Crystal record: Zr4N2AsSb (P-6m2)

Zr4N2AsSb was derived from Ti4N2AsSb (P-6m2) by replacing Ti by Zr.

r2SCAN: meta-GGA DFT (our DFT code), gave the structure
PBEsol: plane-wave DFT (our DFT code), relaxed for itself
SevenNet-l3i5: machine-learned potential, relaxed for itself

Computing times, on virtual CPUs of a shared Intel Xeon server
Method | k-points | One run
r2SCAN (our DFT code) | 13×13×3 | 70 s on 1 CPU
PBEsol (our DFT code) | 13×13×3 | 42 s on 1 CPU
LAK (VASP) | 13×13×3 | not given
mBEEF (VASP) | 13×13×3 | not given
HSE03 (our DFT code) | 11×11×3 | 56 s on 6 CPUs
HSE06 (our DFT code) | 11×11×3 | 59 s on 6 CPUs
SevenNet-l3i5 | n/a | under 1 s on 1 CPU
One run is the wall time to compute the 8-atom cell from scratch, at fixed geometry with those k-points, plus any analysis of its bands, orbitals and charges, which differs between methods.

The resistivity is only the part that phonons cause in a perfect, ordered crystal, by the Boltzmann equation with harmonic phonons and no thermal expansion. In tests, half of 74 compounds measured 1.1 to 2 times r2SCAN's value, or 1.2 to 2.1 times PBEsol's, in part from their defects. A quarter measured more, carbides often several times as much, and a few about a third less than was computed. The mean over directions is the inverse of the mean conductivity, and is near a polycrystal's value.

{"space_group": "P-6m2 (No. 187)", "abc_angstrom": [3.47, 3.47, 12.778], "angles": [90, 90, 120], "sites": [["N", "2h", 0.3333, 0.6667, 0.2614], ["Zr", "2i", 0.6667, 0.3333, 0.3537], ["Zr", "2g", 0, 0, 0.1695], ["As", "1b", 0, 0, 0.5], ["Sb", "1e", 0.6667, 0.3333, 0]]}

Method | Formation energy (eV/atom) | Volume per atom (Å³) | Resistivity from phonons at 300 K (mean over directions), in μΩ cm | Bulk modulus (GPa)
r2SCAN | −1.395 | 16.66 | 48.7 | n/a
PBEsol | −1.388 | 16.19 | 34.2 | 171
SevenNet-l3i5 | −1.274 | 16.69 | n/a | 166

It has no band gap in r2SCAN, and the states at the Fermi level are mainly Zr d. It has none in HSE03 or HSE06 either.

At 0 K, r2SCAN finds no imaginary vibration in a supercell of 400 atoms, though SevenNet-l3i5 finds a vibration that is very soft or unstable.